AgScZr2 (P4mm)

This crystal was derived from MgScZr2 (P4mm) by replacing Mg by Ag.

We optimised the atoms and lattice with plane-wave r2SCAN in our DFT code, keeping the symmetry. For comparison we relaxed it with PBEsol (our DFT code).

Computing times, on virtual CPUs of a shared AMD EPYC server
Method | k-points | One run
r2SCAN (our DFT code) | 13×13×5 | 50 s on 1 CPU
PBEsol (our DFT code) | 13×13×5 | 24 s on 1 CPU
LAK (VASP) | 13×13×5 | not given
MS0 (VASP) | 13×13×5 | not given
HSE06 (our DFT code) | 11×11×4 | 70 s on 4 CPUs
One run is the wall time to compute the 4-atom cell from scratch, at fixed geometry with those k-points, plus any analysis of its bands, orbitals and charges, which differs between methods.

The plasma energy is the unscreened one, from the bands' slopes on the Fermi surface, which was sampled on a fine grid of its own, and not on the k-mesh. It is not the plasmon's energy, which is shifted by transitions between bands. Among metals that have been measured, Drude fits to optical data mostly come within 10% of such values for simple and noble metals. They are up to about 40% lower for transition metals and their compounds, and lower still for strongly correlated ones. The mean over directions is a root mean square. The resistivity is only the part that phonons cause in a perfect, ordered crystal, by the Boltzmann equation with harmonic phonons and no thermal expansion. In tests, half of 74 compounds measured 1.1 to 2 times r2SCAN's value, or 1.2 to 2.1 times PBEsol's, in part from their defects. A quarter measured more, carbides often several times as much, and a few about a third less than was computed. With a mean free path under about 3 nm a real metal's resistivity begins to saturate. That is left out, and may be why PBEsol puts titanium's and vanadium's about 25% high. Vanadium's is 60% high in r2SCAN, which makes its coupling too strong. The mean over directions is the inverse of the mean conductivity, and is near a polycrystal's value.

{"space_group": "P4mm (No. 99)", "abc_angstrom": [3.228, 3.228, 8.341], "angles": [90, 90, 90], "sites": [["Ag", "1b", 0.5, 0.5, 0.2511], ["Sc", "1a", 0, 0, 0.0243], ["Zr", "1a", 0, 0, 0.4921], ["Zr", "1b", 0.5, 0.5, 0.7533]]}

Property | r2SCAN | PBEsol
Formation energy (eV/atom) | −0.092 | −0.120
Volume per atom (Å³) | 21.73 | 20.84
Resistivity from phonons at 300 K (mean over directions), in μΩ cm | 97 | 57
Drude plasma energy (mean over directions), in eV | 3.55 | 3.59

It has no band gap in r2SCAN, and the states at the Fermi level are mainly Zr d and Sc d. It has none in HSE06 either.

At 0 K, r2SCAN finds no imaginary vibration in a supercell of 128 atoms.